Relaxed structures: Ni2SbTe2

The amount of Mn in Ni2SbTe2 was varied, by putting it in place of one Ni atom in cells of 30 and 10 atoms. In each cell the atoms and the lattice relaxed.

Mn substituting for Ni in Ni2SbTe2 (P63/mmc), 8.33% Mn, spin-polarized, relaxed in rev-vdW-DF2 (VASP):
{"group": "P31m", "cell": {"a": 6.802, "c": 15.782}, "sites": [["Mn", "1a", 0, 0, 0.8351], ["Ni", "1a", 0, 0, 0.1683], ["Ni", "1a", 0, 0, 0.3358], ["Ni", "1a", 0, 0, 0.6657], ["Ni", "2b", "1/3", "2/3", 0.1682], ["Ni", "2b", "1/3", "2/3", 0.3354], ["Ni", "2b", "1/3", "2/3", 0.6631], ["Ni", "2b", "1/3", "2/3", 0.8316], ["Sb", "3c", 0, 0.3393, 0.7459], ["Sb", "3c", 0, 0.667, 0.2515], ["Te", "3c", 0, 0.3328, 0.091], ["Te", "3c", 0, 0.3338, 0.4129], ["Te", "3c", 0, 0.6624, 0.9129], ["Te", "3c", 0, 0.6684, 0.5854]]}

Mn substituting for Ni in Ni2SbTe2 (P63/mmc), 25% Mn, spin-polarized, relaxed in rev-vdW-DF2 (VASP):
10
Lattice="3.9203 0 0 -1.9601 3.395 0 0 0 16.1031" pbc="T T T"
Te 1.96 1.132 1.318
Mn 0 0 2.709
Sb 0 2.263 4.213
Ni 0 0 5.485
Te 1.96 1.132 6.754
Te 0 2.263 9.46
Ni 0 0 10.686
Sb 1.96 1.132 12.013
Ni 0 0 13.328
Te 0 2.263 14.55
